Relaxed structures: InGaO3

One point defect at a time was put into InGaO3: Ga vacancy (4-fold site); In vacancy (6-fold site); In vacancy (4-fold site). The perfect cell has 30 atoms. Its lattice was held, and the atoms relaxed.

A neutral Ga vacancy (4-fold site) in InGaO3 (Cm), 30-atom cell, spin-polarized, relaxed in PBEsol:
29
Lattice="-6.0241 0 -3.226 1.007 -6.1901 -4.8389 1.007 -6.1901 4.8389" pbc="T T T"
O -4.145 -6.038 -6.891
O -4.518 -4.119 -4.813
O -3.468 -10.243 -3.366
O -1.083 -6.194 -3.275
Ga -0.661 -8.116 -3.247
In -3.067 -4.275 -3.235
O -3.057 -2.067 -3.218
Ga -4.704 -1.242 -3.238
O -4.193 -6.026 -2.795
O -2.146 -8.243 -1.676
O -1.617 -3.975 -1.667
In -2.158 -10.399 -1.597
O 0.366 -7.754 -1.596
Ga -3.769 -7.415 -1.616
In 0.106 -5.589 -1.626
Ga -1.545 -1.997 -1.594
O -4.426 -4.004 -1.49
In 0.912 -11.454 0.026
O -0.706 -10.034 -0.042
Ga -0.692 -8.06 0.037
O -3.819 -6.455 -0.003
In -2.898 -4.501 -0.002
O -2.806 -2.255 -0.045
O -0.374 -1.987 0.043
O -1.056 -6.119 0.051
O 0.544 -8.125 1.59
In -0.014 -5.265 1.624
O -1.674 -3.905 1.715
O -0.82 -6.264 3.231

A neutral In vacancy (6-fold site) in InGaO3 (Cm), 30-atom cell, spin-polarized, relaxed in PBEsol:
29
Lattice="-6.0241 0 -3.226 1.007 -6.1901 -4.8389 1.007 -6.1901 4.8389" pbc="T T T"
O -3.625 -6.389 -6.494
O -1.934 -8.05 -4.84
Ga -3.664 -7.406 -4.839
O -4.61 -4.1 -4.814
O -0.705 -6.251 -3.279
Ga -0.664 -8.168 -3.21
O -3.72 -6.378 -3.197
In -3.247 -4.278 -3.198
O -2.931 -2.025 -3.19
Ga -4.659 -1.324 -3.165
O -0.893 -10.063 -3.093
O -3.88 -9.79 -3.02
O -4.855 -3.611 -1.907
In -2.353 -10.406 -1.662
O -1.851 -3.958 -1.679
O -1.994 -8.175 -1.569
O 0.616 -8.036 -1.628
Ga -3.68 -7.436 -1.647
In -0.252 -5.239 -1.578
Ga -1.774 -2.106 -1.5
O -0.878 -10.139 -0.064
In 0.819 -11.312 -0.026
Ga -0.561 -8.177 -0.047
O -3.834 -6.551 0.03
O -0.786 -6.288 0.083
O -0.329 -2.15 0.097
O 0.744 -8.386 1.44
In -0.27 -5.039 1.586
O -0.16 -6.402 3.179
